Relaxed structures: Mo2RuAl5

In Mo2RuAl5, one Ru atom in 4 was replaced by Fe, Pd or Ag. All runs used one cell of 32 atoms, in which the atoms and the lattice relaxed.

Mo2RuAl5 (P4/mmm), relaxed in PBEsol:
{"group": "P4/mmm", "cell": {"a": 3.79, "c": 8.172}, "sites": [["Al", "1c", 0.5, 0.5, 0], ["Al", "4i", 0, 0.5, 0.2583], ["Mo", "1a", 0, 0, 0], ["Mo", "1d", 0.5, 0.5, 0.5], ["Ru", "1b", 0, 0, 0.5]]}

Fe substituting for Ru in Mo2RuAl5 (P4/mmm), 1 in 4, spin-polarized, relaxed in PBEsol:
{"group": "I4/mmm", "cell": {"a": 7.57, "c": 16.313}, "sites": [["Al", "8f", 0.25, 0.25, 0.25], ["Al", "16n", 0, 0.2481, 0.1231], ["Al", "16n", 0, 0.2512, 0.3836], ["Fe", "2a", 0, 0, 0], ["Mo", "4d", 0, 0.5, 0.25], ["Mo", "4e", 0, 0, 0.2547], ["Mo", "8h", 0.2348, 0.2348, 0], ["Ru", "2b", 0, 0, 0.5], ["Ru", "4c", 0, 0.5, 0]]}

Fe substituting for Ru in Mo2RuAl5 (P4/mmm), 1 in 4, spin-polarized, relaxed in r2SCAN:
{"group": "I4/mmm", "cell": {"a": 7.604, "c": 16.365}, "sites": [["Al", "8f", 0.25, 0.25, 0.25], ["Al", "16n", 0, 0.2489, 0.1225], ["Al", "16n", 0, 0.2503, 0.3817], ["Fe", "2a", 0, 0, 0], ["Mo", "4d", 0, 0.5, 0.25], ["Mo", "4e", 0, 0, 0.2528], ["Mo", "8h", 0.2401, 0.2401, 0], ["Ru", "2b", 0, 0, 0.5], ["Ru", "4c", 0, 0.5, 0]]}

Pd substituting for Ru in Mo2RuAl5 (P4/mmm), 1 in 4, relaxed in PBEsol:
{"group": "I4/mmm", "cell": {"a": 7.603, "c": 16.335}, "sites": [["Al", "8f", 0.25, 0.25, 0.25], ["Al", "16n", 0, 0.2509, 0.1173], ["Al", "16n", 0, 0.251, 0.3765], ["Mo", "4d", 0, 0.5, 0.25], ["Mo", "4e", 0, 0, 0.2481], ["Mo", "8h", 0.2376, 0.2376, 0.5], ["Pd", "2a", 0, 0, 0], ["Ru", "2b", 0, 0, 0.5], ["Ru", "4c", 0, 0.5, 0]]}

Pd substituting for Ru in Mo2RuAl5 (P4/mmm), 1 in 4, relaxed in r2SCAN:
{"group": "I4/mmm", "cell": {"a": 7.614, "c": 16.399}, "sites": [["Al", "8f", 0.25, 0.25, 0.25], ["Al", "16n", 0, 0.2509, 0.3764], ["Al", "16n", 0, 0.251, 0.1182], ["Mo", "4d", 0, 0.5, 0.25], ["Mo", "4e", 0, 0, 0.2481], ["Mo", "8h", 0.2388, 0.2388, 0.5], ["Pd", "2a", 0, 0, 0], ["Ru", "2b", 0, 0, 0.5], ["Ru", "4c", 0, 0.5, 0]]}

Ag substituting for Ru in Mo2RuAl5 (P4/mmm), 1 in 4, relaxed in PBEsol:
{"group": "I4/mmm", "cell": {"a": 7.606, "c": 16.386}, "sites": [["Ag", "2a", 0, 0, 0], ["Al", "8f", 0.25, 0.25, 0.25], ["Al", "16n", 0, 0.2495, 0.3774], ["Al", "16n", 0, 0.2536, 0.1198], ["Mo", "4d", 0, 0.5, 0.25], ["Mo", "4e", 0, 0, 0.2488], ["Mo", "8h", 0.2407, 0.2407, 0.5], ["Ru", "2b", 0, 0, 0.5], ["Ru", "4c", 0, 0.5, 0]]}

Ag substituting for Ru in Mo2RuAl5 (P4/mmm), 1 in 4, relaxed in r2SCAN:
{"group": "I4/mmm", "cell": {"a": 7.622, "c": 16.442}, "sites": [["Ag", "2a", 0, 0, 0], ["Al", "8f", 0.25, 0.25, 0.25], ["Al", "16n", 0, 0.2494, 0.3773], ["Al", "16n", 0, 0.2539, 0.1204], ["Mo", "4d", 0, 0.5, 0.25], ["Mo", "4e", 0, 0, 0.2488], ["Mo", "8h", 0.2415, 0.2415, 0.5], ["Ru", "2b", 0, 0, 0.5], ["Ru", "4c", 0, 0.5, 0]]}
